Computed properties of Ga2Al2P3N (I-42m)

This crystal was modelled from GaAlP2 (P-4m2; itself made from GaP by substitution) by replacing 25% of the P by N in an ordered pattern.

How was it computed?
LDA: plane-wave DFT (VASP), gave the structure
PET-OMat-S: machine-learned potential, relaxed for itself

Computing times, on virtual CPUs of a shared server
Method | k-points | One run
LDA (VASP) | 6×6×6 | 4.4 min on 2 CPUs
PET-OMat-S | n/a | under 1 s on 1 CPU
One run is the wall time to compute the 16-atom cell from scratch, at fixed geometry with those k-points, plus any analysis of its bands, orbitals and charges, which differs between methods.

The formation energy's elemental references include orthorhombic P.

Where are the atoms?
data_Ga2Al2P3N
_symmetry_space_group_name_H-M 'I-42m'
_symmetry_Int_Tables_number 121
_cell_length_a 5.168
_cell_length_b 5.168
_cell_length_c 20.459
_cell_angle_alpha 90
_cell_angle_beta 90
_cell_angle_gamma 90
loop_
_atom_site_label
_atom_site_fract_x
_atom_site_fract_y
_atom_site_fract_z
Al1 0.2236 0.2236 0.0695
P1 0 0.5 0.25
P2 0 0 0.3715
N1 0 0 0.1208
P3 0 0.5 0
Ga1 0.2858 0.2858 0.3179

Al has 1 N at 1.94 and 3 P at 2.32 to 2.35 Å; Ga has 1 N at 2.01 and 3 P at 2.31 to 2.36 Å.

What does the calculation predict?
Property | LDA | PET-OMat-S
Band gap (eV) | 0.77 | n/a
Formation energy (eV/atom) | −0.571 | −0.514
Volume per atom (Å³) | 17.07 | 17.93
Bulk modulus (GPa) | n/a | 93
Harmonic-mean electron mass (m_e) | 0.205 | n/a
Harmonic-mean hole mass (m_e) | 0.56 | n/a

In LDA the gap is indirect; the valence edge is mainly P p.

What is known of its stability?
At 0 K, PET-OMat-S finds no imaginary vibration in a supercell of 64 atoms. Its LDA energy of mixing from GaAlP2 and GaAlN2 in the P-4m2 structure is +126 meV/atom.